Computed properties of SrLaSbS (R3m)

This crystal was modelled from SrLaAsS (R3m) by replacing As by Sb.

Our DFT code relaxed the cell in HSE06, with our DFT code's soft PAW datasets, plane waves to 420 eV, Gaussian smearing of 0.1 eV. A copy was also relaxed with r2SCAN (our DFT code) and r2SCAN+SOC (our DFT code).

Computing times, on virtual CPUs of a shared AMD EPYC server
Method | k-points | One run
HSE06 (our DFT code) | 9×9×9 | 59 s on 8 CPUs
HSE06 (VASP) | 4×4×4 | not given
r2SCAN (our DFT code) | 9×9×9 | 77 s on 1 CPU
r2SCAN+SOC (our DFT code) | 9×9×9 | 2.3 min on 1 CPU
TM (VASP) | 9×9×9 | not given
HISS+SOC (our DFT code) | 5×5×5 | 2.7 min on 4 CPUs
RPA@r2SCAN (VASP) | n/a | not given
One run is the wall time to compute the 4-atom cell from scratch, at fixed geometry with those k-points, plus any analysis of its bands, orbitals and charges, which differs between methods. Semilocal runs correct the energies, forces and stresses of HSE06 (VASP) for a coarse k-mesh, and a single run's time leaves them out. The RPA's time for a cell covers about twenty starts of its program, on the primitive cell and several k-meshes, which count as one run.

The formation energy's elemental references include the S8 molecule.

Band gap (eV): HSE06 gives 0.61, r2SCAN gives 0.48, r2SCAN+SOC gives 0.33
Formation energy (eV/atom): HSE06 gives −1.810, r2SCAN gives −1.899, r2SCAN+SOC gives −1.901
Volume per atom (Å³): HSE06 gives 31.68, r2SCAN gives 31.91, r2SCAN+SOC gives 31.90
Harmonic-mean electron mass (m_e): r2SCAN gives 0.312, r2SCAN+SOC gives 0.312
Harmonic-mean hole mass (m_e): r2SCAN gives 0.46, r2SCAN+SOC gives 0.45

In HSE06 the gap is indirect; the valence edge is mainly Sb p; the conduction edge is mainly La d and Sr d. Local-orbital PBEsol in the program SIESTA disagrees on the band gap, giving 0.00 eV. PBEsol in the program VASP disagrees on the band gap, giving 0.00 eV.

At 0 K, PBEsol in the program VASP finds no imaginary vibration at the zone centre. The RPA's numerical error is about 5 meV per atom in a crystal with a clear gap and 15 in one without, or at times three times that, so it doesn't resolve smaller differences. In RPA@r2SCAN (VASP), at the HSE06 geometry, this crystal's formation energy from the elements is −1.830 eV/atom.

The crystal is trigonal (R3m). Its primitive cell in POSCAR format:
SrLaSbS
1.0
-2.2413 0 3.882
-4.4825 0 0
2.2413 -7.2831 -1.294
S Sb Sr La
1 1 1 1
Direct
0.7537 0.7537 0.2612
0.2457 0.2457 0.7372
0.0038 0.0038 0.0114
0.4955 0.4955 0.4866

Sr has 3 S at 3.16 and 3 Sb at 3.27 Å; La has 3 S at 3.07 and 3 Sb at 3.17 Å.